Relaxed structures: Mn2Hf2CSi2

In Mn2Hf2CSi2, the spins of the Mn atoms were started parallel, alternating in sign from one plane of Mn to the next, or absent. Indices refer to the conventional cell of the ordered crystal (I4/mmm). The atoms, the lattice and the sizes of the moments relaxed in each state.

Mn2Hf2CSi2 (I4/mmm), spins ferromagnetic, relaxed in PBEsol (our DFT code):
{"group": "I4/mmm", "cell": {"a": 3.748, "c": 13.273}, "sites": [["C", "2a", 0, 0, 0], ["Hf", "4e", 0, 0, 0.1725], ["Mn", "4c", 0, 0.5, 0], ["Si", "4e", 0, 0, 0.3789]]}

Mn2Hf2CSi2 (I4/mmm), spins ferromagnetic, relaxed in r2SCAN (GPAW) (doubtful):
{"group": "I4/mmm", "cell": {"a": 3.771, "c": 13.531}, "sites": [["C", "2a", 0, 0, 0], ["Hf", "4e", 0, 0, 0.1725], ["Mn", "4c", 0, 0.5, 0], ["Si", "4e", 0, 0, 0.3749]]}

Mn2Hf2CSi2 (I4/mmm), spins alternating (001) planes, relaxed in PBEsol (our DFT code):
{"group": "I4/mmm", "cell": {"a": 3.747, "c": 13.283}, "sites": [["C", "2a", 0, 0, 0], ["Hf", "4e", 0, 0, 0.1726], ["Mn", "4c", 0, 0.5, 0], ["Si", "4e", 0, 0, 0.3788]]}

Mn2Hf2CSi2 (I4/mmm), no spin, relaxed in PBEsol (our DFT code):
{"group": "I4/mmm", "cell": {"a": 3.755, "c": 13.19}, "sites": [["C", "2a", 0, 0, 0], ["Hf", "4e", 0, 0, 0.172], ["Mn", "4c", 0, 0.5, 0], ["Si", "4e", 0, 0, 0.3811]]}

Mn2Hf2CSi2 (I4/mmm), no spin, relaxed in r2SCAN (GPAW):
{"group": "I4/mmm", "cell": {"a": 3.776, "c": 13.316}, "sites": [["C", "2a", 0, 0, 0], ["Hf", "4e", 0, 0, 0.1719], ["Mn", "4c", 0, 0.5, 0], ["Si", "4e", 0, 0, 0.3796]]}
